Relaxed structures: C18H4I4N4S4

Hydrostatic pressure was applied to C18H4I4N4S4. The atoms and the lattice relaxed at each pressure.

C18H4I4N4S4 (P-1), relaxed in r2SCAN+rVV10:
{"group": "P-1", "cell": {"a": 6.712, "b": 8.142, "c": 10.422, "alpha": 83.55, "beta": 76.3, "gamma": 75.54}, "sites": [["C", "2i", 0.0016, 0.029, 0.0581], ["C", "2i", 0.0865, 0.6236, 0.3208], ["C", "2i", 0.0943, 0.7299, 0.5258], ["C", "2i", 0.1022, 0.8273, 0.7191], ["C", "2i", 0.1153, 0.0841, 0.2671], ["C", "2i", 0.1195, 0.1795, 0.462], ["C", "2i", 0.1267, 0.289, 0.6663], ["C", "2i", 0.1942, 0.6307, 0.4166], ["C", "2i", 0.228, 0.1916, 0.5592], ["H", "2i", 0.3565, 0.562, 0.4097], ["H", "2i", 0.3923, 0.1258, 0.5476], ["I", "2i", 0.2512, 0.4878, 0.1536], ["I", "2i", 0.3047, 0.3115, 0.8001], ["N", "2i", 0.205, 0.7369, 0.6184], ["N", "2i", 0.2228, 0.0846, 0.3557], ["S", "2i", 0.222, 0.8442, 0.8465], ["S", "2i", 0.2312, 0.9824, 0.1199]]}

C18H4I4N4S4 (P-1), at 2 GPa, relaxed in r2SCAN+rVV10:
{"group": "P-1", "cell": {"a": 6.449, "b": 7.635, "c": 10.368, "alpha": 83.16, "beta": 75.69, "gamma": 76.03}, "sites": [["C", "2i", 0.0019, 0.0309, 0.0581], ["C", "2i", 0.085, 0.6197, 0.3145], ["C", "2i", 0.0944, 0.7256, 0.5216], ["C", "2i", 0.105, 0.8256, 0.7159], ["C", "2i", 0.1218, 0.083, 0.2671], ["C", "2i", 0.1281, 0.1792, 0.4638], ["C", "2i", 0.1363, 0.2888, 0.6701], ["C", "2i", 0.1972, 0.6222, 0.4109], ["C", "2i", 0.2422, 0.1902, 0.5604], ["H", "2i", 0.3645, 0.547, 0.4038], ["H", "2i", 0.4137, 0.1228, 0.5472], ["I", "2i", 0.25, 0.4883, 0.1404], ["I", "2i", 0.3191, 0.312, 0.8039], ["N", "2i", 0.211, 0.7316, 0.6135], ["N", "2i", 0.2352, 0.0825, 0.355], ["S", "2i", 0.2307, 0.84, 0.843], ["S", "2i", 0.2425, 0.986, 0.1154]]}

C18H4I4N4S4 (P-1), at 2 GPa, relaxed in rVV10:
{"group": "P-1", "cell": {"a": 6.47, "b": 7.656, "c": 10.451, "alpha": 83.19, "beta": 75.58, "gamma": 75.46}, "sites": [["C", "2i", 0.0018, 0.0314, 0.0577], ["C", "2i", 0.0867, 0.6193, 0.314], ["C", "2i", 0.0961, 0.7241, 0.521], ["C", "2i", 0.1062, 0.8246, 0.7155], ["C", "2i", 0.1228, 0.085, 0.2662], ["C", "2i", 0.129, 0.1809, 0.4632], ["C", "2i", 0.1363, 0.2892, 0.6696], ["C", "2i", 0.2, 0.6207, 0.4099], ["C", "2i", 0.2439, 0.1914, 0.5593], ["H", "2i", 0.3689, 0.5451, 0.4021], ["H", "2i", 0.4169, 0.1242, 0.5451], ["I", "2i", 0.2547, 0.4896, 0.1367], ["I", "2i", 0.3207, 0.312, 0.8042], ["N", "2i", 0.2138, 0.7304, 0.6124], ["N", "2i", 0.2376, 0.0847, 0.3535], ["S", "2i", 0.2342, 0.8397, 0.8416], ["S", "2i", 0.2458, 0.9882, 0.1136]]}

C18H4I4N4S4 (P-1), at 4 GPa, relaxed in r2SCAN+rVV10:
{"group": "P-1", "cell": {"a": 6.296, "b": 7.367, "c": 10.33, "alpha": 82.87, "beta": 75.42, "gamma": 76.39}, "sites": [["C", "2i", 0.0016, 0.032, 0.0582], ["C", "2i", 0.0856, 0.6174, 0.3116], ["C", "2i", 0.096, 0.7235, 0.5195], ["C", "2i", 0.1078, 0.8252, 0.7144], ["C", "2i", 0.1245, 0.0822, 0.2674], ["C", "2i", 0.1318, 0.1793, 0.4648], ["C", "2i", 0.1403, 0.289, 0.6719], ["C", "2i", 0.2005, 0.6174, 0.4084], ["C", "2i", 0.2493, 0.1899, 0.5611], ["H", "2i", 0.3705, 0.538, 0.4019], ["H", "2i", 0.4249, 0.122, 0.5473], ["I", "2i", 0.2489, 0.4889, 0.134], ["I", "2i", 0.3253, 0.3128, 0.8061], ["N", "2i", 0.2159, 0.7291, 0.6111], ["N", "2i", 0.2414, 0.0818, 0.3548], ["S", "2i", 0.2367, 0.8384, 0.8414], ["S", "2i", 0.2481, 0.9882, 0.1136]]}

C18H4I4N4S4 (P-1), at 4 GPa, relaxed in rVV10:
{"group": "P-1", "cell": {"a": 6.327, "b": 7.397, "c": 10.411, "alpha": 82.87, "beta": 75.32, "gamma": 75.85}, "sites": [["C", "2i", 0.0015, 0.0325, 0.0579], ["C", "2i", 0.0867, 0.617, 0.3114], ["C", "2i", 0.0974, 0.7223, 0.519], ["C", "2i", 0.109, 0.8245, 0.7139], ["C", "2i", 0.1249, 0.0839, 0.2666], ["C", "2i", 0.1324, 0.1806, 0.4642], ["C", "2i", 0.1404, 0.2893, 0.6713], ["C", "2i", 0.2025, 0.616, 0.4076], ["C", "2i", 0.2505, 0.1909, 0.56], ["H", "2i", 0.3736, 0.5361, 0.4005], ["H", "2i", 0.4273, 0.1233, 0.5452], ["I", "2i", 0.2525, 0.4899, 0.1311], ["I", "2i", 0.3268, 0.3129, 0.806], ["N", "2i", 0.2183, 0.7282, 0.6102], ["N", "2i", 0.2431, 0.0835, 0.3535], ["S", "2i", 0.2397, 0.8383, 0.8402], ["S", "2i", 0.2505, 0.99, 0.1121]]}

C18H4I4N4S4 (P-1), at 6 GPa, relaxed in r2SCAN+rVV10:
{"group": "P-1", "cell": {"a": 6.18, "b": 7.179, "c": 10.3, "alpha": 82.7, "beta": 75.31, "gamma": 76.69}, "sites": [["C", "2i", 0.0012, 0.0329, 0.0582], ["C", "2i", 0.0866, 0.6157, 0.3096], ["C", "2i", 0.0978, 0.7218, 0.5182], ["C", "2i", 0.1106, 0.8251, 0.7134], ["C", "2i", 0.1259, 0.0816, 0.2676], ["C", "2i", 0.1339, 0.1794, 0.4655], ["C", "2i", 0.1428, 0.2892, 0.6732], ["C", "2i", 0.2037, 0.6137, 0.4068], ["C", "2i", 0.254, 0.1899, 0.5617], ["H", "2i", 0.3756, 0.5311, 0.4009], ["H", "2i", 0.4326, 0.1215, 0.5477], ["I", "2i", 0.2474, 0.4893, 0.1296], ["I", "2i", 0.3298, 0.3132, 0.8078], ["N", "2i", 0.2203, 0.7273, 0.6097], ["N", "2i", 0.2454, 0.0815, 0.3548], ["S", "2i", 0.2417, 0.8377, 0.8405], ["S", "2i", 0.2519, 0.9899, 0.1126]]}

C18H4I4N4S4 (P-1), at 6 GPa, relaxed in rVV10:
{"group": "P-1", "cell": {"a": 6.215, "b": 7.216, "c": 10.377, "alpha": 82.64, "beta": 75.14, "gamma": 76.17}, "sites": [["C", "2i", 0.0012, 0.0333, 0.0579], ["C", "2i", 0.0871, 0.6153, 0.3097], ["C", "2i", 0.0989, 0.721, 0.5177], ["C", "2i", 0.1115, 0.8249, 0.7128], ["C", "2i", 0.1263, 0.083, 0.2669], ["C", "2i", 0.1347, 0.1807, 0.4648], ["C", "2i", 0.1432, 0.2897, 0.6722], ["C", "2i", 0.2053, 0.6127, 0.4061], ["C", "2i", 0.2554, 0.191, 0.5602], ["H", "2i", 0.378, 0.5294, 0.3997], ["H", "2i", 0.4353, 0.1235, 0.545], ["I", "2i", 0.2506, 0.4904, 0.1273], ["I", "2i", 0.3306, 0.3134, 0.8075], ["N", "2i", 0.2224, 0.7268, 0.6087], ["N", "2i", 0.2471, 0.0831, 0.3534], ["S", "2i", 0.2443, 0.8377, 0.8393], ["S", "2i", 0.254, 0.9915, 0.1112]]}
